Relaxed structures: HgGaCl

In HgGaCl, every Cl atom was replaced by Br or I. Each began in the structure of HgGaCl, and the atoms and the lattice relaxed within its symmetry.

HgGaCl (P3m1), relaxed in vdW-DF-cx (VASP):
{"group": "P3m1", "cell": {"a": 4.175, "c": 5.339}, "sites": [["Cl", "1a", 0, 0, 0.5645], ["Ga", "1c", "2/3", "1/3", 0.3089], ["Hg", "1b", "1/3", "2/3", 0.9915]]}

HgGaCl (P3m1), relaxed in r2SCAN+rVV10 (VASP):
{"group": "P3m1", "cell": {"a": 4.16, "c": 5.346}, "sites": [["Cl", "1a", 0, 0, 0.5639], ["Ga", "1c", "2/3", "1/3", 0.3062], ["Hg", "1b", "1/3", "2/3", 0.9948]]}

HgGaBr (P3m1), relaxed in vdW-DF-cx (VASP):
{"group": "P3m1", "cell": {"a": 4.35, "c": 5.204}, "sites": [["Br", "1a", 0, 0, 0.5741], ["Ga", "1c", "2/3", "1/3", 0.2891], ["Hg", "1b", "1/3", "2/3", 0.0017]]}

HgGaBr (P3m1), relaxed in r2SCAN+rVV10 (VASP):
{"group": "P3m1", "cell": {"a": 4.329, "c": 5.271}, "sites": [["Br", "1a", 0, 0, 0.5717], ["Ga", "1c", "2/3", "1/3", 0.2872], ["Hg", "1b", "1/3", "2/3", 0.006]]}

HgGaI (P3m1), relaxed in vdW-DF-cx (VASP):
{"group": "P3m1", "cell": {"a": 4.558, "c": 5.141}, "sites": [["Ga", "1c", "2/3", "1/3", 0.2603], ["Hg", "1b", "1/3", "2/3", 0.0191], ["I", "1a", 0, 0, 0.5856]]}

HgGaI (P3m1), relaxed in r2SCAN+rVV10 (VASP):
{"group": "P3m1", "cell": {"a": 4.54, "c": 5.285}, "sites": [["Ga", "1c", "2/3", "1/3", 0.2614], ["Hg", "1b", "1/3", "2/3", 0.0235], ["I", "1a", 0, 0, 0.5799]]}

HgGaBr (P3m1), held on the lattice of HgGaCl, relaxed in rev-vdW-DF2 (Quantum ESPRESSO):
{"group": "P3m1", "cell": {"a": 4.218, "c": 5.516}, "sites": [["Br", "1a", 0, 0, 0.5767], ["Ga", "1c", "2/3", "1/3", 0.2948], ["Hg", "1b", "1/3", "2/3", 0.9935]]}

HgGaBr (P3m1), held on the lattice of HgGaCl, relaxed in vdW-DF-cx (VASP):
{"group": "P3m1", "cell": {"a": 4.175, "c": 5.341}, "sites": [["Br", "1a", 0, 0, 0.5801], ["Ga", "1c", "2/3", "1/3", 0.288], ["Hg", "1b", "1/3", "2/3", 0.9968]]}

HgGaBr (P3m1), held on the lattice of HgGaCl, relaxed in r2SCAN+rVV10 (VASP):
{"group": "P3m1", "cell": {"a": 4.162, "c": 5.338}, "sites": [["Br", "1a", 0, 0, 0.5792], ["Ga", "1c", "2/3", "1/3", 0.2846], ["Hg", "1b", "1/3", "2/3", 0.0011]]}
